Relaxed structures: BaSrSi

Films of BaSrSi with (110) faces were cut to different thicknesses. Each has the bulk's composition, and bare surfaces. The in-plane lattice was held at the bulk's, and all atoms relaxed.

The (110) surface of BaSrSi (F-43m), 5.5 Å film, relaxed in r2SCAN (our DFT code):
6
Lattice="7.8389 0 0 0 5.5429 0 0 0 15.7283" pbc="T T F"
Ba 4.04 2.771 6.258
Sr 7.642 2.771 6.742
Si 5.955 0 6.889
Si 2.036 2.771 8.839
Sr 3.723 0 8.987
Ba 0.121 0 9.471

The (110) surface of BaSrSi (F-43m), 5.5 Å film, relaxed in PBEsol (our DFT code):
6
Lattice="7.7167 0 0 0 5.4565 0 0 0 15.7283" pbc="T T F"
Ba 3.972 2.728 6.295
Sr 7.534 2.728 6.724
Si 5.857 0 6.898
Si 1.998 2.728 8.83
Sr 3.676 0 9.004
Ba 0.114 0 9.433

The (110) surface of BaSrSi (F-43m), 5.5 Å film, relaxed in LDA (SIESTA):
6
Lattice="7.6226 0 0 0 5.39 0 0 0 15.7283" pbc="T T F"
Ba 3.913 2.695 6.313
Sr 7.448 2.695 6.739
Si 5.789 0 6.858
Si 1.978 2.695 8.87
Sr 3.637 0 8.989
Ba 0.102 0 9.415

The (110) surface of BaSrSi (F-43m), 8.2 Å film, relaxed in r2SCAN (our DFT code):
9
Lattice="7.8389 0 0 0 5.5429 0 0 0 18.4565" pbc="T T F"
Ba 3.928 2.771 6.346
Si 5.895 0 6.62
Sr 7.584 2.771 6.71
Ba 0.193 0 9.228
Sr 4.085 0 9.228
Si 2.059 2.771 9.228
Sr 7.584 2.771 11.747
Si 5.895 0 11.837
Ba 3.928 2.771 12.111

The (110) surface of BaSrSi (F-43m), 8.2 Å film, relaxed in PBEsol (our DFT code):
9
Lattice="7.7167 0 0 0 5.4565 0 0 0 18.4565" pbc="T T F"
Ba 3.87 2.728 6.411
Si 5.801 0 6.647
Sr 7.49 2.728 6.719
Ba 0.161 0 9.228
Sr 4.008 0 9.228
Si 2.023 2.728 9.228
Sr 7.49 2.728 11.737
Si 5.801 0 11.81
Ba 3.87 2.728 12.046

The (110) surface of BaSrSi (F-43m), 8.2 Å film, relaxed in LDA (SIESTA):
9
Lattice="7.6226 0 0 0 5.39 0 0 0 18.4565" pbc="T T F"
Ba 3.759 2.695 6.42
Si 5.741 0 6.625
Sr 7.324 2.695 6.819
Ba 0.258 0 9.228
Sr 4.077 0 9.228
Si 2.037 2.695 9.228
Sr 7.324 2.695 11.637
Si 5.741 0 11.832
Ba 3.759 2.695 12.036

The (110) surface of BaSrSi (F-43m), 10.9 Å film, relaxed in r2SCAN (our DFT code):
12
Lattice="7.8389 0 0 0 5.5429 0 0 0 21.1848" pbc="T T F"
Ba 3.934 2.771 6.293
Si 5.89 0 6.695
Sr 7.592 2.771 6.714
Si 2.026 2.771 9.051
Sr 3.97 0 9.161
Ba 0.104 0 9.324
Ba 4.024 2.771 11.861
Sr 0.05 2.771 12.024
Si 5.945 0 12.134
Sr 3.673 0 14.471
Si 1.971 2.771 14.49
Ba 0.015 0 14.892

The (110) surface of BaSrSi (F-43m), 10.9 Å film, relaxed in PBEsol (our DFT code):
12
Lattice="7.7167 0 0 0 5.4565 0 0 0 21.1848" pbc="T T F"
Ba 3.87 2.728 6.386
Si 5.796 0 6.754
Sr 7.487 2.728 6.759
Si 1.99 2.728 9.077
Sr 3.907 0 9.207
Ba 0.101 0 9.338
Ba 3.96 2.728 11.847
Sr 0.048 2.728 11.978
Si 5.848 0 12.107
Sr 3.628 0 14.426
Si 1.937 2.728 14.431
Ba 0.011 0 14.799

The (110) surface of BaSrSi (F-43m), 10.9 Å film, relaxed in LDA (SIESTA):
12
Lattice="7.6226 0 0 0 5.39 0 0 0 21.1848" pbc="T T F"
Ba 3.782 2.695 6.422
Si 5.718 0 6.76
Sr 7.336 2.695 6.863
Si 1.988 2.695 9.108
Sr 3.911 0 9.247
Ba 0.133 0 9.356
Ba 3.944 2.695 11.829
Sr 0.1 2.695 11.937
Si 5.799 0 12.077
Sr 3.524 0 14.322
Si 1.907 2.695 14.425
Ba 7.593 0 14.763

The (110) surface of BaSrSi (F-43m), 13.6 Å film, relaxed in r2SCAN (our DFT code):
15
Lattice="7.8389 0 0 0 5.5429 0 0 0 23.9131" pbc="T T F"
Ba 3.908 2.771 6.286
Si 5.869 0 6.628
Sr 7.571 2.771 6.681
Si 2.022 2.771 9.099
Ba 0.11 0 9.242
Sr 4.009 0 9.171
Si 5.914 0 11.957
Ba 3.947 2.771 11.957
Sr 7.834 2.771 11.957
Ba 0.11 0 14.671
Sr 4.009 0 14.742
Si 2.022 2.771 14.814
Sr 7.571 2.771 17.232
Si 5.869 0 17.285
Ba 3.908 2.771 17.627

The (110) surface of BaSrSi (F-43m), 13.6 Å film, relaxed in PBEsol (our DFT code):
15
Lattice="7.7167 0 0 0 5.4565 0 0 0 23.9131" pbc="T T F"
Ba 3.853 2.728 6.396
Si 5.78 0 6.706
Sr 7.477 2.728 6.752
Si 1.99 2.728 9.14
Sr 3.936 0 9.225
Ba 0.098 0 9.287
Si 5.806 0 11.957
Ba 3.881 2.728 11.957
Sr 7.708 2.728 11.957
Ba 0.098 0 14.627
Sr 3.936 0 14.689
Si 1.99 2.728 14.773
Si 5.78 0 17.207
Sr 7.477 2.728 17.161
Ba 3.853 2.728 17.517

The (110) surface of BaSrSi (F-43m), 13.6 Å film, relaxed in LDA (SIESTA):
15
Lattice="7.6226 0 0 0 5.39 0 0 0 23.9131" pbc="T T F"
Ba 3.741 2.695 6.445
Si 5.712 0 6.712
Sr 7.303 2.695 6.872
Si 1.989 2.695 9.181
Ba 0.186 0 9.314
Sr 3.992 0 9.261
Si 5.757 0 11.957
Ba 3.753 2.695 11.957
Sr 7.529 2.695 11.957
Ba 0.186 0 14.599
Sr 3.992 0 14.652
Si 1.989 2.695 14.732
Sr 7.303 2.695 17.041
Si 5.712 0 17.201
Ba 3.741 2.695 17.468
